Crystal record: Hf9Mn4P (P63/mmc)

The starting structure is that of Hf9Mo4P (P63/mmc), with Mo replaced by Mn.

Method
VASP relaxed the atoms and the lattice in PBE, with PBE PAW potentials (P, Mn_pv, Hf_pv), a 520 eV cutoff, Gaussian smearing of 0.1 eV and 4×4×3 k-points along the computed cell's own vectors. The spins are collinear and spin–orbit coupling is left out, so no moment has an orbital part. An atom's moment is the part within a sphere round it, so the atoms' moments needn't add up to the cell's. In a test, such moments on V to Ni lay typically 0.2 to 0.4 μB from measured ordered moments. In a test, a search of spin orders like the one below ended with antiparallel spins for three in four known antiferromagnets, and with parallel ones for seven in eight ferromagnets.

Computing times, on virtual CPUs of a shared Intel Xeon server
Method | k-points | Work | Runs | Total CPU time
PBE (VASP) | 4×4×3 | 1 cell of 28 atoms, relaxed | 5 | 7.8 h
A total includes any relaxation, mostly from another method's geometry, and further runs for band edges, spin states, other properties or references, whose cells and meshes can differ.

The PBE formation energy is against the pure elements, each relaxed by the same method, and has no fitted corrections. In a test on known compounds, such values lay typically 0.05 eV per atom from measured enthalpies, and over 0.18 in one case of ten. It doesn't show whether the crystal is stable against other compounds.

Structure
The crystal is hexagonal (P63/mmc). Its 28-atom cell in JSON:
{"lattice_angstrom": [[8.3837, 0.0, 0.0], [-4.1918, 7.2605, 0.0], [0.0, 0.0, 8.3405]], "species": ["P", "P", "Mn", "Mn", "Mn", "Mn", "Mn", "Mn", "Mn", "Mn", "Hf", "Hf", "Hf", "Hf", "Hf", "Hf", "Hf", "Hf", "Hf", "Hf", "Hf", "Hf", "Hf", "Hf", "Hf", "Hf", "Hf", "Hf"], "fractional": [[0.6667, 0.3333, 0.75], [0.3333, 0.6667, 0.25], [0.1026, 0.2052, 0.75], [0.7948, 0.8974, 0.75], [0.1026, 0.8974, 0.75], [0.8974, 0.7948, 0.25], [0.2052, 0.1026, 0.25], [0.8974, 0.1026, 0.25], [0.0, 0.0, 0.0], [0.0, 0.0, 0.5], [0.8087, 0.6174, 0.9492], [0.3826, 0.1913, 0.9492], [0.8087, 0.1913, 0.9492], [0.1913, 0.3826, 0.0508], [0.6174, 0.8087, 0.0508], [0.1913, 0.8087, 0.0508], [0.1913, 0.3826, 0.4492], [0.6174, 0.8087, 0.4492], [0.1913, 0.8087, 0.4492], [0.8087, 0.6174, 0.5508], [0.3826, 0.1913, 0.5508], [0.8087, 0.1913, 0.5508], [0.4602, 0.9204, 0.75], [0.0796, 0.5398, 0.75], [0.4602, 0.5398, 0.75], [0.5398, 0.0796, 0.25], [0.9204, 0.4602, 0.25], [0.5398, 0.4602, 0.25]]}

Spin moments in μB, in the same order of atoms:
PBE: 0.00 0.00 1.01 1.01 1.01 1.01 1.01 1.01 1.17 1.17 −0.16 −0.16 −0.16 −0.16 −0.16 −0.16 −0.16 −0.16 −0.16 −0.16 −0.16 −0.16 −0.09 −0.09 −0.09 −0.09 −0.09 −0.09

Results
Property | Method and value
Net spin moment of the 28-atom cell | PBE gives 5.42 μB
Formation energy | PBE gives −0.280 eV/atom
Volume | PBE gives 18.13 Å³ per atom

In PBE the state given has parallel spins, and no gap or one of under 0.1 eV. Its spins started with sizes of 4 μB on Mn. The crystal was first relaxed from a start with parallel spins, and two other patterns of signs were then tried at that geometry. The first state is the one given. The nearest other had antiparallel spins that don't cancel, with a net moment of 4.15 μB for this cell, and lay within 1 meV per atom of Mn of it, above or below. So small a difference leaves the true order open. The relaxation kept the symmetry of the atoms and their starting spins. Any distortions of under 0.02 Å were then averaged out.